Magnetic moments of CaNi3Pt4O12 (Im-3)

The starting structure is that of CaCu3Pt4O12 (Im-3), with Cu replaced by Ni.

Method
VASP relaxed the atoms and the lattice in PBE+U, with PBE PAW potentials (O, Ca_pv, Ni_pv, Pt), a 520 eV cutoff, Gaussian smearing of 0.05 eV, U = 6.2 eV on Ni d and 4×4×4 k-points along the computed cell's own vectors. r2SCAN was run once at that geometry, with no U, from the same starting spins. The spins are collinear and spin–orbit coupling is left out, so no moment has an orbital part. An atom's moment is the part within a sphere round it, so the atoms' moments needn't add up to the cell's. In a test, such moments on V to Ni lay typically 0.2 to 0.4 μB from measured ordered moments. In a test, a search of spin orders like the one below ended with antiparallel spins for three in four known antiferromagnets, and with parallel ones for seven in eight ferromagnets.

Computing times, on virtual CPUs of a shared Intel Xeon server
Method | k-points | Work | Runs | Total CPU time
PBE+U (VASP) | 4×4×4 | 1 cell of 20 atoms, relaxed | 4 | 2.1 h
r2SCAN (VASP) | 4×4×4 | 1 cell of 20 atoms, fixed geometry | 1 | 41 min
A total includes any relaxation, mostly from another method's geometry, and further runs for band edges, spin states, other properties or references, whose cells and meshes can differ.

A machine-learned potential finds that the relaxed structure, once disturbed, distorts and gains about 41 meV per atom or more. The PBE+U formation energy is against the pure elements, each relaxed by the same method but with no U on Ni. It includes the fitted corrections of Wang et al. (2021) that the Materials Project uses: −0.687 eV for each O and −2.541 eV for each Ni. In a test on known compounds, such values lay typically 0.05 eV per atom from measured enthalpies, and over 0.18 in one case of ten. It doesn't show whether the crystal is stable against other compounds.

Structure
The crystal is cubic (Im-3). Its 20-atom cell in extended XYZ format, in Å:
20
Lattice="-3.8056 3.8056 3.8056 3.8056 -3.8056 3.8056 3.8056 3.8056 -3.8056" pbc="T T T"
O 2.484 1.477 3.806
O 1.322 5.282 0
O 2.484 -1.477 3.806
O 1.322 2.329 0
O 1.477 3.806 2.484
O 5.282 0 1.322
O -1.477 3.806 2.484
O 2.329 0 1.322
O 3.806 2.484 1.477
O 0 1.322 5.282
O 3.806 2.484 -1.477
O 0 1.322 2.329
Ca 0 0 0
Ni 0 0 3.806
Ni 0 3.806 0
Ni 3.806 0 0
Pt 1.903 1.903 -1.903
Pt -1.903 1.903 1.903
Pt 1.903 -1.903 1.903
Pt 1.903 1.903 1.903

Spin moments in μB, in the same order of atoms:
PBE+U: 0.03 0.03 0.03 0.03 0.03 0.03 0.03 0.03 0.03 0.03 0.03 0.03 0.01 1.76 1.76 1.76 0.04 0.04 0.04 0.04
r2SCAN: 0.06 0.06 0.06 0.06 0.06 0.06 0.06 0.06 0.06 0.06 0.06 0.06 0.00 1.63 1.63 1.63 0.05 0.05 0.05 0.05

Results
Net spin moment of the 20-atom cell: PBE+U gives 6.00 μB, r2SCAN gives 6.00 μB
Formation energy: PBE+U gives −1.211 eV/atom
Volume: PBE+U gives 11.02 Å³ per atom

In PBE+U the state given has parallel spins, and a gap at the computed k-points. Its spins started with sizes of 3 μB on Ni. The crystal was first relaxed from a start with parallel spins, and one other pattern of signs was then tried at that geometry. The first state is the one given. The other had antiparallel spins that don't cancel, with a net moment of 2.00 μB for this cell, and lay 2 meV per atom of Ni above it. So small a difference leaves the true order open. The relaxation kept the symmetry of the atoms and their starting spins. Any distortions of under 0.02 Å were then averaged out.